Relaxed structures: In2GaBAs4

In In2GaBAs4, every As atom was replaced by P or Sb. Each began in the structure of In2GaBAs4, and the atoms and the lattice relaxed within its symmetry.

In2GaBAs4 (Pmm2), relaxed in PBEsol (VASP):
{"group": "Pmm2", "cell": {"a": 3.947, "b": 7.93, "c": 5.797}, "sites": [["As", "1c", 0.5, 0, 0.8242], ["As", "1d", 0.5, 0.5, 0.7469], ["As", "2g", 0, 0.223, 0.2104], ["B", "1a", 0, 0, 0.0129], ["Ga", "1b", 0, 0.5, 0.9923], ["In", "2h", 0.5, 0.2285, 0.5014]]}

In2GaBAs4 (Pmm2), relaxed in LDA (our DFT code):
{"group": "Pmm2", "cell": {"a": 3.907, "b": 7.847, "c": 5.736}, "sites": [["As", "1c", 0.5, 0, 0.824], ["As", "1d", 0.5, 0.5, 0.7473], ["As", "2g", 0, 0.2231, 0.2104], ["B", "1a", 0, 0, 0.0127], ["Ga", "1b", 0, 0.5, 0.9926], ["In", "2h", 0.5, 0.2287, 0.5013]]}

In2GaBAs4 (Pmm2), relaxed in r2SCAN+D4 (our DFT code):
{"group": "Pmm2", "cell": {"a": 3.949, "b": 7.918, "c": 5.796}, "sites": [["As", "1c", 0.5, 0, 0.8211], ["As", "1d", 0.5, 0.5, 0.749], ["As", "2g", 0, 0.2239, 0.2111], ["B", "1a", 0, 0, 0.0135], ["Ga", "1b", 0, 0.5, 0.9924], ["In", "2h", 0.5, 0.2299, 0.5009]]}

In2GaBP4 (Pmm2), relaxed in r2SCAN+D4 (our DFT code):
{"group": "Pmm2", "cell": {"a": 3.792, "b": 7.61, "c": 5.588}, "sites": [["B", "1a", 0, 0, 0.0134], ["Ga", "1b", 0, 0.5, 0.9936], ["In", "2h", 0.5, 0.2299, 0.5009], ["P", "1c", 0.5, 0, 0.8237], ["P", "1d", 0.5, 0.5, 0.7509], ["P", "2g", 0, 0.222, 0.2082]]}

In2GaBSb4 (Pmm2), relaxed in PBEsol (VASP):
{"group": "Pmm2", "cell": {"a": 4.263, "b": 8.558, "c": 6.223}, "sites": [["B", "1a", 0, 0, 0.0097], ["Ga", "1b", 0, 0.5, 0.9938], ["In", "2h", 0.5, 0.2291, 0.5013], ["Sb", "1c", 0.5, 0, 0.8195], ["Sb", "1d", 0.5, 0.5, 0.7446], ["Sb", "2g", 0, 0.2248, 0.2148]]}

In2GaBSb4 (Pmm2), relaxed in LDA (our DFT code):
{"group": "Pmm2", "cell": {"a": 4.218, "b": 8.47, "c": 6.158}, "sites": [["B", "1a", 0, 0, 0.0096], ["Ga", "1b", 0, 0.5, 0.9942], ["In", "2h", 0.5, 0.2295, 0.5013], ["Sb", "1c", 0.5, 0, 0.8191], ["Sb", "1d", 0.5, 0.5, 0.745], ["Sb", "2g", 0, 0.225, 0.2148]]}

In2GaBP4 (Pmm2), held on the lattice of In2GaBAs4, relaxed in r2SCAN (our DFT code):
{"group": "Pmm2", "cell": {"a": 3.968, "b": 7.955, "c": 5.804}, "sites": [["B", "1a", 0, 0, 0.0214], ["Ga", "1b", 0, 0.5, 0.9858], ["In", "2h", 0.5, 0.229, 0.5007], ["P", "1c", 0.5, 0, 0.8218], ["P", "1d", 0.5, 0.5, 0.7479], ["P", "2g", 0, 0.2195, 0.2109]]}

In2GaBP4 (Pmm2), held on the lattice of In2GaBAs4, relaxed in PBEsol (VASP):
{"group": "Pmm2", "cell": {"a": 3.949, "b": 7.945, "c": 5.787}, "sites": [["B", "1a", 0, 0, 0.0206], ["Ga", "1b", 0, 0.5, 0.9857], ["In", "2h", 0.5, 0.2277, 0.5011], ["P", "1c", 0.5, 0, 0.8251], ["P", "1d", 0.5, 0.5, 0.7461], ["P", "2g", 0, 0.2184, 0.2101]]}

In2GaBP4 (Pmm2), held on the lattice of In2GaBAs4, relaxed in LDA (our DFT code):
{"group": "Pmm2", "cell": {"a": 3.908, "b": 7.863, "c": 5.727}, "sites": [["B", "1a", 0, 0, 0.0197], ["Ga", "1b", 0, 0.5, 0.9869], ["In", "2h", 0.5, 0.2282, 0.5011], ["P", "1c", 0.5, 0, 0.8246], ["P", "1d", 0.5, 0.5, 0.7466], ["P", "2g", 0, 0.2189, 0.21]]}
